Tetragonal Al2TeO6 from first principles

This crystal was built from Cr2TeO6 (P42/mnm) by replacing Cr by Al, then rearranging the Al and Te atoms into a pattern of space group P-421m.

Method
The geometry is from PBE (Quantum ESPRESSO, 80 Ry cutoff) under symmetry constraints. Values from the machine-learned potential MACE-MPA-0+D3(BJ) follow a separate relaxation.

Computing times, on virtual CPUs of a shared server
Method | k-points | One run
PBE (Quantum ESPRESSO) | 5×5×3 | 2.6 min on 8 CPUs
MACE-MPA-0+D3(BJ) | n/a | 1.2 s on 1 CPU
One run is the wall time to compute the 18-atom cell from scratch, at fixed geometry with those k-points, plus any analysis of its bands, orbitals and charges, which differs between methods.

Structure
The crystal is tetragonal (P-421m). Its primitive cell in extended XYZ format, in Å:
18
Lattice="-4.5505 0 0 0 -4.5505 0 0 0 8.9827" pbc="T T T"
O -3.179 -1.372 8.951
O -0.844 -0.868 4.486
O -3.683 -3.706 4.486
O -1.348 -3.202 8.951
O -1.407 -3.143 5.994
O -3.12 -1.431 5.994
O -1.35 -3.2 2.98
O -0.903 -0.927 1.529
O -3.624 -3.647 1.529
O -3.625 -3.649 7.5
O -3.177 -1.374 2.98
O -0.902 -0.925 7.5
Al -4.539 -0.012 2.796
Al -2.263 -2.287 1.324
Al -2.263 -2.287 7.684
Al -4.539 -0.012 0.173
Te -4.539 -0.012 6.12
Te -2.263 -2.287 4.36

Properties
Method | Formation energy (eV/atom) | Volume per atom (Å³) | Bulk modulus (GPa)
PBE | −1.885 | 10.33 | n/a
MACE-MPA-0+D3(BJ) | −2.228 | 10.11 | 197

It has no band gap in PBE.

Stability
At 0 K, MACE-MPA-0+D3(BJ) finds no imaginary vibration in a supercell of 72 atoms. In PBE another ordering, of space group P42/mnm, lies 184 meV/atom lower.